Relaxed structures: InN

Biaxial strain was applied to InN in the (0001) plane. Positive strain is tensile. The atoms and the rest of the lattice relaxed, so that the only stress is the imposed one.

InN (P63mc), -1.2% biaxial strain in the (0001) plane, relaxed in PBE (VASP):
{"group": "P6_3mc", "cell": {"a": 3.54, "c": 5.841}, "sites": [["In", "2b", "1/3", "2/3", 0.0002], ["N", "2b", "1/3", "2/3", 0.3748]]}

InN (P63mc), +1.2% biaxial strain in the (0001) plane, relaxed in PBE (VASP):
{"group": "P6_3mc", "cell": {"a": 3.626, "c": 5.739}, "sites": [["In", "2b", "1/3", "2/3", 0.9959], ["N", "2b", "1/3", "2/3", 0.3791]]}

InN (P63mc), +2.4% biaxial strain in the (0001) plane, relaxed in PBE (VASP):
{"group": "P6_3mc", "cell": {"a": 3.669, "c": 5.688}, "sites": [["In", "2b", "1/3", "2/3", 0.9939], ["N", "2b", "1/3", "2/3", 0.3811]]}

InN (P63mc), +2.4% biaxial strain in the (0001) plane, other dimensions held, relaxed in PBE (VASP):
{"group": "P6_3mc", "cell": {"a": 3.669, "c": 5.79}, "sites": [["In", "2b", "1/3", "2/3", 0.9959], ["N", "2b", "1/3", "2/3", 0.3791]]}
